Relaxed structures: HfTi2VO8

Biaxial strain was applied to HfTi2VO8 in the (010) plane. Positive strain is tensile. Indices refer to the conventional cell of the ordered crystal (Cmmm). The atoms and the rest of the lattice relaxed, so that the only stress is the imposed one.

HfTi2VO8 (Cmmm), -1.6% biaxial strain in the (010) plane, spin-polarized, relaxed in LDA (VASP):
{"group": "Cmmm", "cell": {"a": 6.38, "b": 6.54, "c": 5.836}, "sites": [["Hf", "2b", 0, 0.5, 0], ["O", "4i", 0, 0.1893, 0], ["O", "4j", 0, 0.2012, 0.5], ["O", "8o", 0.2002, 0.5, 0.2692], ["Ti", "4k", 0, 0, 0.2555], ["V", "2c", 0, 0.5, 0.5]]}

HfTi2VO8 (Cmmm), -0.8% biaxial strain in the (010) plane, spin-polarized, relaxed in LDA (VASP):
{"group": "Cmmm", "cell": {"a": 6.432, "b": 6.522, "c": 5.884}, "sites": [["Hf", "2b", 0, 0.5, 0], ["O", "4i", 0, 0.1886, 0], ["O", "4j", 0, 0.2005, 0.5], ["O", "8o", 0.1997, 0.5, 0.2689], ["Ti", "4k", 0, 0, 0.2557], ["V", "2c", 0, 0.5, 0.5]]}

HfTi2VO8 (Cmmm), +0.8% biaxial strain in the (010) plane, spin-polarized, relaxed in LDA (VASP):
{"group": "Cmmm", "cell": {"a": 6.486, "b": 6.535, "c": 5.979}, "sites": [["Hf", "2b", 0, 0.5, 0], ["O", "4g", 0.1873, 0, 0], ["O", "4h", 0.1991, 0, 0.5], ["O", "8n", 0, 0.3015, 0.2684], ["Ti", "4k", 0, 0, 0.2561], ["V", "2c", 0, 0.5, 0.5]]}

HfTi2VO8 (Cmmm), +1.6% biaxial strain in the (010) plane, spin-polarized, relaxed in LDA (VASP):
{"group": "Cmmm", "cell": {"a": 6.469, "b": 6.587, "c": 6.026}, "sites": [["Hf", "2b", 0, 0.5, 0], ["O", "4g", 0.1867, 0, 0], ["O", "4h", 0.1984, 0, 0.5], ["O", "8n", 0, 0.3021, 0.2682], ["Ti", "4k", 0, 0, 0.2563], ["V", "2c", 0, 0.5, 0.5]]}

HfTi2VO8 (Cmmm), +1.6% biaxial strain in the (010) plane, other dimensions held, spin-polarized, relaxed in LDA (VASP):
{"group": "Cmmm", "cell": {"a": 6.505, "b": 6.587, "c": 6.026}, "sites": [["Hf", "2b", 0, 0.5, 0], ["O", "4g", 0.1869, 0, 0], ["O", "4h", 0.1981, 0, 0.5], ["O", "8n", 0, 0.3023, 0.2683], ["Ti", "4k", 0, 0, 0.2563], ["V", "2c", 0, 0.5, 0.5]]}
